Relaxed structures: GaAlP2

Films of GaAlP2 with (010) faces were cut to different thicknesses. Each has the bulk's composition, and bare surfaces. Indices refer to the conventional cell of the ordered crystal (Pmc21). On the hexagonal axes of the simpler crystal in which Al and Ga aren't told apart, (010) is of the type {10-10}. The in-plane lattice was held at the bulk's, and all atoms relaxed.

The (010) surface of GaAlP2 (Pmc21), 6.7 Å film, relaxed in PBE (VASP):
8
Lattice="6.3891 0 0 0 3.8862 0 0 0 17.4848" pbc="T T F"
P 2.404 1.943 6.294
Ga 0.252 1.943 7.021
Al 3.036 0 7.495
P 5.476 0 7.655
P 2.281 0 9.829
Al 6.23 0 9.99
Ga 3.447 1.943 10.464
P 5.599 1.943 11.191

The (010) surface of GaAlP2 (Pmc21), 13.4 Å film, relaxed in PBE (VASP):
16
Lattice="6.3891 0 0 0 3.8862 0 0 0 24.2077" pbc="T T F"
P 2.466 1.943 6.306
Ga 0.316 1.943 7.006
Al 3.071 0 7.529
P 5.514 0 7.622
P 2.347 0 9.826
Al 6.344 0 9.896
Ga 3.133 1.943 10.96
P 5.534 1.943 10.993
P 2.34 1.943 13.215
Ga 6.328 1.943 13.248
Al 3.15 0 14.311
P 5.542 0 14.381
P 2.319 0 16.586
Al 6.265 0 16.679
Ga 3.51 1.943 17.201
P 5.66 1.943 17.902

The (010) surface of GaAlP2 (Pmc21), 20.2 Å film, relaxed in PBE (VASP):
24
Lattice="6.3891 0 0 0 3.8862 0 0 0 30.9307" pbc="T T F"
P 2.485 1.943 6.305
Ga 0.335 1.943 7.004
Al 3.089 0 7.529
P 5.532 0 7.618
P 2.366 0 9.826
Al 6.364 0 9.891
Ga 3.145 1.943 10.965
P 5.549 1.943 10.986
P 2.362 1.943 13.222
Ga 6.359 1.943 13.231
Al 3.154 0 14.339
P 5.544 0 14.351
P 2.349 0 16.58
Al 6.348 0 16.592
Ga 3.164 1.943 17.7
P 5.557 1.943 17.709
P 2.354 1.943 19.945
Ga 6.34 1.943 19.965
Al 3.169 0 21.039
P 5.56 0 21.104
P 2.337 0 23.313
Al 6.283 0 23.402
Ga 3.529 1.943 23.927
P 5.679 1.943 24.626
